Computed properties of Ti7WO16 (P1)

Ti7WO16 was derived from TiO2 (P21/c) by replacing 12.5% of the Ti by W in an ordered pattern.

Method
Structure relaxed by r2SCAN in the program VASP. Also run on that structure: the hybrid HSE06 (VASP).

Computing times, on virtual CPUs of a shared Intel Xeon server
Method | k-points | One run
r2SCAN (VASP) | 6×5×5 | 12 min on 16 CPUs
HSE06 (VASP) | 3×3×3 | 1.7 h on 16 CPUs
One run is the wall time to compute the 24-atom cell from scratch, at fixed geometry with those k-points, plus any analysis of its bands, orbitals and charges, which differs between methods.

Spin-orbit coupling is left out of the properties listed below, though the crystal holds W. The spins were started parallel, and another order may lie lower.

Structure
The crystal is triclinic (P1). Its primitive cell in extended XYZ format, in Å:
24
Lattice="3.949 0.0057 4.9509 -4.8407 4.8976 0.0285 -4.8388 -4.8958 0.0156" pbc="T T T"
O -5.049 -1.26 2.648
O -0.186 -1.236 2.614
O -5.535 1.279 2.38
O -0.722 1.261 2.37
O -1.132 -3.726 4.85
O -1.14 1.186 4.841
O -4.594 -1.192 0.16
O -4.573 3.69 0.149
O 1.522 0.848 3.224
O -3.331 0.841 3.268
O -2.415 -0.833 1.746
O -7.242 -0.835 1.738
O -2.856 -1.615 4.227
O -2.845 3.315 4.207
O -2.868 -3.257 0.744
O -2.881 1.602 0.775
W 0.793 0.241 1.457
Ti -4.011 0.254 1.451
Ti -1.733 -0.252 3.555
Ti -6.507 -0.252 3.556
Ti -6.126 2.696 1.071
Ti -6.096 -2.189 1.064
Ti 0.363 2.205 3.944
Ti 0.398 -2.68 3.902

Stability
At 0 K, the machine-learned potential SevenNet-0 finds no imaginary vibration at the zone centre.

Properties
Property | Method and value
Band gap (eV) | r2SCAN gives 0.15, HSE06 gives 0.73
Formation energy (eV/atom) | r2SCAN gives −3.149
Spin moment per atom (μB) | r2SCAN gives 0.08, HSE06 gives 0.08
Volume per atom (Å³) | r2SCAN gives 9.81

The r2SCAN gap is so narrow that the bands may be crossed or inverted.